Relaxed structures: Ba2CuTeO6

One point defect at a time was put into Ba2CuTeO6: O vacancy (5-fold site); O interstitial; H interstitial. The perfect cell has 30 atoms. Its lattice was held, and the atoms relaxed.

Ba2CuTeO6 (I4/mmm), spin-polarized, relaxed in PBEsol:
{"group": "I4/mmm", "cell": {"a": 5.63, "c": 8.382}, "sites": [["Ba", "4d", 0, 0.5, 0.25], ["Cu", "2a", 0, 0, 0], ["O", "4e", 0, 0, 0.269], ["O", "8h", 0.2472, 0.2472, 0.5], ["Te", "2b", 0, 0, 0.5]]}

A neutral O vacancy (5-fold site) in Ba2CuTeO6 (I4/mmm), 30-atom cell, spin-polarized, relaxed in PBEsol:
29
Lattice="0 5.6299 0 5.6299 0 0 -2.815 -2.815 -12.5726" pbc="T T T"
O -1.403 -1.403 -12.485
O 1.403 -1.403 -12.485
Te 0 0 -12.524
O -1.403 1.403 -12.485
O 1.403 1.403 -12.485
O 0 0 -10.603
Ba 2.815 0 -10.473
Ba 0 2.815 -10.473
O -1.393 -1.393 -8.48
O 1.393 -1.393 -8.48
O -1.393 1.393 -8.48
O 1.393 1.393 -8.48
Cu 0 0 -8.38
Te 2.815 2.815 -8.379
O 2.815 2.815 -6.491
Ba 2.815 0 -6.269
Ba 0 2.815 -6.269
O 0 0 -6.141
Te 0 0 -4.194
O 1.392 1.392 -4.198
O 4.238 1.392 -4.198
Cu 2.815 2.815 -4.152
O 1.392 4.238 -4.198
O 4.238 4.238 -4.198
O 0 0 -2.258
Ba 2.815 0 -2.096
Ba 0 2.815 -2.096
O 2.815 2.815 -1.876
Cu 0 0 -0.085

A neutral O interstitial in Ba2CuTeO6 (I4/mmm), 30-atom cell, spin-polarized, relaxed in PBEsol:
31
Lattice="0 5.6299 0 5.6299 0 0 -2.815 -2.815 -12.5726" pbc="T T T"
O 1.333 -1.321 -12.553
Cu 2.744 -2.766 -12.46
O -1.449 -1.36 -12.506
Te -0.08 0.055 -12.489
O 1.311 1.454 -12.508
O -1.483 1.433 -12.448
O -0.051 0.026 -10.571
Ba 2.758 0.025 -10.473
Ba -0.049 2.848 -10.453
O 2.779 2.833 -10.351
O 1.377 -1.43 -8.475
O 1.407 1.423 -8.455
O -1.474 -1.397 -8.444
Cu -0.027 0.01 -8.421
O -1.443 1.457 -8.426
Te 2.777 2.827 -8.427
Ba 2.799 -0.028 -6.498
O 2.76 2.839 -6.517
Ba -0.023 2.816 -6.415
O 0.123 -0.055 -6.215
O 4.229 1.176 -4.74
Te 0.113 -0.041 -4.269
O 4.513 4.108 -4.265
O 1.125 1.641 -4.24
O 1.725 4.589 -4.213
Cu 2.609 2.997 -4.074
O 3.737 1.707 -3.54
O -0.048 0.065 -2.353
Ba -0.083 2.871 -1.989
Ba 2.731 0.035 -1.888
O 2.67 2.939 -1.821

A neutral H interstitial in Ba2CuTeO6 (I4/mmm), 30-atom cell, spin-polarized, relaxed in PBEsol:
31
Lattice="0 5.6299 0 5.6299 0 0 -2.815 -2.815 -12.5726" pbc="T T T"
O -1.37 -1.378 -12.554
O 1.4 -1.346 -12.559
O -1.41 1.4 -12.554
O 1.367 1.438 -12.554
Cu 2.815 -2.785 -12.513
Te -0.004 0.031 -12.545
O 0 0.03 -10.619
Ba 2.813 0.03 -10.467
Ba -0.002 2.845 -10.487
O 2.815 2.845 -10.335
O -1.448 -1.377 -8.4
O 1.405 -1.415 -8.401
Cu 0 0.03 -8.442
O 1.445 1.437 -8.4
O -1.415 1.469 -8.395
Te 2.811 2.846 -8.409
Ba -0.018 2.837 -6.472
O 2.817 2.849 -6.469
Ba 2.813 0.034 -6.39
O 0.046 0.034 -6.113
Te -0.035 0.112 -4.191
O 4.034 1.198 -4.191
O 1.234 1.597 -4.191
Cu 3.022 2.822 -4.191
H 1.026 3.488 -4.191
O 4.565 4.082 -4.191
O 1.604 4.296 -4.191
O 0.046 0.034 -2.268
Ba 2.813 0.034 -1.992
Ba -0.018 2.837 -1.91
O 2.817 2.849 -1.913
